Relaxed structures: SiC

One point defect at a time was put into SiC: C vacancy; Si-on-C antisite; F interstitial. The perfect cell has 54 atoms. Its lattice was held, and the atoms relaxed.

A neutral C vacancy in SiC (F-43m), 54-atom cell, relaxed in LDA (GPAW):
{"group": "F-43m", "cell": {"a": 13.014}, "sites": [["C", "16e", 0.1666, 0.1666, 0.3334], ["C", "16e", 0.1667, 0.1667, 0.6667], ["C", "24f", 0, 0, 0.3333], ["C", "48h", 0.0006, 0.1665, 0.8335], ["Si", "4d", 0.25, 0.25, 0.75], ["Si", "16e", 0.0832, 0.0832, 0.4168], ["Si", "16e", 0.0844, 0.0844, 0.0844], ["Si", "24g", 0.084, 0.25, 0.25], ["Si", "48h", 0.0833, 0.0833, 0.7497]]}

A neutral Si-on-C antisite in SiC (F-43m), 54-atom cell, relaxed in LDA (GPAW):
{"group": "F-43m", "cell": {"a": 13.014}, "sites": [["C", "16e", 0.0832, 0.0832, 0.5832], ["C", "16e", 0.0833, 0.0833, 0.9167], ["C", "24g", 0.0833, 0.25, 0.75], ["C", "48h", 0.0806, 0.0806, 0.2495], ["Si", "4a", 0, 0, 0], ["Si", "4c", 0.25, 0.25, 0.25], ["Si", "16e", 0.156, 0.156, 0.344], ["Si", "16e", 0.1666, 0.1666, 0.6666], ["Si", "24f", 0, 0, 0.333], ["Si", "48h", 0.0002, 0.1666, 0.8334]]}

A neutral F interstitial in SiC (F-43m), 54-atom cell, spin-polarized, relaxed in LDA (GPAW):
{"group": "F-43m", "cell": {"a": 13.014}, "sites": [["C", "4b", 0, 0, 0.5], ["C", "16e", 0.1666, 0.1666, 0.1666], ["C", "16e", 0.1671, 0.1671, 0.8329], ["C", "24f", 0, 0, 0.1736], ["C", "48h", 0, 0.1668, 0.6668], ["F", "4a", 0, 0, 0], ["Si", "4c", 0.25, 0.25, 0.25], ["Si", "16e", 0.0835, 0.0835, 0.5835], ["Si", "16e", 0.084, 0.084, 0.916], ["Si", "24g", 0.0835, 0.25, 0.75], ["Si", "48h", 0.0834, 0.0834, 0.2511]]}
